Relaxed structures: InGa3Sb4

In InGa3Sb4, a fraction x of the Sb atoms was replaced by As. Every composition used one cell of 8 atoms with 4 of these sites, and the atoms and the lattice relaxed.

InGa3Sb2As2 (Amm2), relaxed in PBE (GPAW):
{"group": "Amm2", "cell": {"a": 4.319, "b": 8.605, "c": 12.201}, "sites": [["As", "2a", 0, 0, 0.3759], ["As", "2a", 0, 0, 0.8661], ["Ga", "2b", 0.5, 0, 0.4926], ["Ga", "4d", 0, 0.2492, 0.2576], ["In", "2b", 0.5, 0, 0.991], ["Sb", "4e", 0.5, 0.2426, 0.6296]]}

InGa3SbAs3 (Amm2), relaxed in PBE (GPAW):
{"group": "Amm2", "cell": {"a": 4.226, "b": 8.489, "c": 11.996}, "sites": [["As", "2a", 0, 0, 0.3736], ["As", "4e", 0.5, 0.2403, 0.6292], ["Ga", "2b", 0.5, 0, 0.4987], ["Ga", "4d", 0, 0.2417, 0.2461], ["In", "2b", 0.5, 0, 0.0112], ["Sb", "2a", 0, 0, 0.8659]]}

InGa3As4 (Amm2), relaxed in PBE (GPAW):
{"group": "Amm2", "cell": {"a": 4.15, "b": 8.312, "c": 11.755}, "sites": [["As", "2a", 0, 0, 0.375], ["As", "2a", 0, 0, 0.8656], ["As", "4e", 0.5, 0.2413, 0.6293], ["Ga", "2b", 0.5, 0, 0.5002], ["Ga", "4d", 0, 0.2499, 0.25], ["In", "2b", 0.5, 0, 0.0007]]}
